Relaxed structures: MgCN2

In MgCN2, one Mg atom in 16 was replaced by Na or Ca. All runs used one cell of 64 atoms, in which the atoms and the lattice relaxed.

Na substituting for Mg in MgCN2 (R-3m), 1 in 16, spin-polarized, relaxed in r2SCAN (our DFT code):
{"group": "R-3m", "cell": {"a": 13.098, "c": 14.193}, "sites": [["C", "3b", 0, 0, 0.5], ["C", "9d", 0, 0.5, 0.5], ["C", "18g", 0, 0.2494, 0.5], ["C", "18h", 0.087, 0.1739, 0.1689], ["Mg", "9e", 0, 0.5, 0], ["Mg", "18f", 0, 0.2506, 0], ["Mg", "18h", 0.0828, 0.1657, 0.6674], ["N", "6c", 0, 0, 0.4139], ["N", "18h", 0.0016, 0.5008, 0.4138], ["N", "18h", 0.0829, 0.1659, 0.2554], ["N", "18h", 0.0916, 0.1833, 0.0837], ["N", "36i", 0.0017, 0.2502, 0.4138], ["Na", "3a", 0, 0, 0]]}

Na substituting for Mg in MgCN2 (R-3m), 1 in 16, spin-polarized, relaxed in PBEsol (our DFT code):
{"group": "R-3m", "cell": {"a": 13.088, "c": 14.215}, "sites": [["C", "3b", 0, 0, 0.5], ["C", "9d", 0, 0.5, 0.5], ["C", "18g", 0, 0.2493, 0.5], ["C", "18h", 0.0872, 0.1743, 0.1689], ["Mg", "9e", 0, 0.5, 0], ["Mg", "18f", 0, 0.2508, 0], ["Mg", "18h", 0.0828, 0.1657, 0.6674], ["N", "6c", 0, 0, 0.4136], ["N", "18h", 0.0017, 0.5008, 0.4135], ["N", "18h", 0.0829, 0.1658, 0.2557], ["N", "18h", 0.092, 0.1839, 0.0834], ["N", "36i", 0.0018, 0.2501, 0.4135], ["Na", "3a", 0, 0, 0]]}

Na substituting for Mg in MgCN2 (R-3m), 1 in 16, spin-polarized, relaxed in N12 (VASP):
{"group": "R-3m", "cell": {"a": 12.977, "c": 14.093}, "sites": [["C", "3b", 0, 0, 0.5], ["C", "9d", 0, 0.5, 0.5], ["C", "18g", 0, 0.2492, 0.5], ["C", "18h", 0.0873, 0.1746, 0.1689], ["Mg", "9e", 0, 0.5, 0], ["Mg", "18f", 0, 0.2508, 0], ["Mg", "18h", 0.0828, 0.1655, 0.6675], ["N", "6c", 0, 0, 0.4141], ["N", "18h", 0.0019, 0.501, 0.414], ["N", "18h", 0.083, 0.1659, 0.2551], ["N", "18h", 0.0923, 0.1845, 0.0839], ["N", "36i", 0.0019, 0.2501, 0.414], ["Na", "3a", 0, 0, 0]]}

Ca substituting for Mg in MgCN2 (R-3m), 1 in 16, relaxed in r2SCAN (our DFT code):
{"group": "R-3m", "cell": {"a": 13.161, "c": 14.162}, "sites": [["C", "3b", 0, 0, 0.5], ["C", "9d", 0, 0.5, 0.5], ["C", "18g", 0, 0.249, 0.5], ["C", "18h", 0.0869, 0.1738, 0.1687], ["Ca", "3a", 0, 0, 0], ["Mg", "9e", 0, 0.5, 0], ["Mg", "18f", 0, 0.2547, 0], ["Mg", "18h", 0.0828, 0.1656, 0.6662], ["N", "6c", 0, 0, 0.4136], ["N", "18h", 0.0016, 0.5008, 0.4135], ["N", "18h", 0.083, 0.1661, 0.2549], ["N", "18h", 0.091, 0.182, 0.0827], ["N", "36i", 0.0021, 0.25, 0.4136]]}

Ca substituting for Mg in MgCN2 (R-3m), 1 in 16, relaxed in PBEsol (our DFT code):
{"group": "R-3m", "cell": {"a": 13.144, "c": 14.18}, "sites": [["C", "3b", 0, 0, 0.5], ["C", "9d", 0, 0.5, 0.5], ["C", "18g", 0, 0.2491, 0.5], ["C", "18h", 0.0868, 0.1736, 0.1686], ["Ca", "3a", 0, 0, 0], ["Mg", "9e", 0, 0.5, 0], ["Mg", "18f", 0, 0.2545, 0], ["Mg", "18h", 0.0828, 0.1657, 0.6662], ["N", "6c", 0, 0, 0.4133], ["N", "18h", 0.0015, 0.5008, 0.4132], ["N", "18h", 0.083, 0.166, 0.2551], ["N", "18h", 0.0907, 0.1814, 0.0822], ["N", "36i", 0.002, 0.25, 0.4133]]}

Ca substituting for Mg in MgCN2 (R-3m), 1 in 16, relaxed in N12 (VASP):
{"group": "R-3m", "cell": {"a": 13.034, "c": 14.061}, "sites": [["C", "3b", 0, 0, 0.5], ["C", "9d", 0, 0.5, 0.5], ["C", "18g", 0, 0.249, 0.5], ["C", "18h", 0.087, 0.174, 0.1687], ["Ca", "3a", 0, 0, 0], ["Mg", "9e", 0, 0.5, 0], ["Mg", "18f", 0, 0.2548, 0], ["Mg", "18h", 0.0828, 0.1656, 0.6663], ["N", "6c", 0, 0, 0.4138], ["N", "18h", 0.0017, 0.5009, 0.4138], ["N", "18h", 0.0831, 0.1662, 0.2547], ["N", "18h", 0.091, 0.182, 0.0828], ["N", "36i", 0.002, 0.25, 0.4138]]}
